Computed properties of Li2PbTa2O7 (I4/mmm)

Li2PbTa2O7 was built from Li2SrNb2O7 (I4/mmm) by replacing Sr by Pb, then replacing Nb by Ta.

Method
The geometry is from PBEsol (VASP, 520 eV cutoff) under symmetry constraints. Single-point runs followed with the hybrid PBE0@PBE (GPAW). Values from the machine-learned potential MACE-MPA-0 follow a separate relaxation.

Computing times, on virtual CPUs of a shared server
Method | k-points | One run
PBEsol (VASP) | 7×7×7 | not given
PBE0@PBE (GPAW) | 4×4×4 | 19 min on 6 CPUs
MACE-MPA-0 | n/a | under 1 s on 1 CPU
One run is the wall time to compute the 12-atom cell from scratch, at fixed geometry with those k-points, plus any analysis of its bands, orbitals and charges, which differs between methods.

Spin-orbit coupling is left out of the properties listed below, though the crystal holds Pb.

Structure
Tetragonal, I4/mmm (No. 139), with a = 3.960 Å, c = 18.159 Å
Li 4d (0, 1/2, 1/4)
O 8g (0, 1/2, 0.1072), 4e (0, 0, 0.2804), 2b (0, 0, 1/2)
Pb 2a (0, 0, 0)
Ta 4e (0, 0, 0.3838)

Li has 4 O at 2.06 Å; Ta has 6 O at 1.88 to 2.11 Å.

Properties
Property | Method and value
Band gap (eV) | PBEsol gives 2.20, PBE0@PBE gives 4.52
Formation energy (eV/atom) | PBEsol gives −2.515, MACE-MPA-0 gives −2.594
Volume per atom (Å³) | PBEsol gives 11.86, MACE-MPA-0 gives 12.45
Bulk modulus (GPa) | MACE-MPA-0 gives 114
Harmonic-mean electron mass (m_e) | PBEsol gives 0.439
Harmonic-mean hole mass (m_e) | PBEsol gives 1.05

In PBEsol the gap is indirect; the valence edge is mainly O p; the conduction edge is mainly Ta d.

Stability
At 0 K, MACE-MPA-0 finds it unstable, with imaginary vibration at the zone centre (down to 66i cm⁻¹).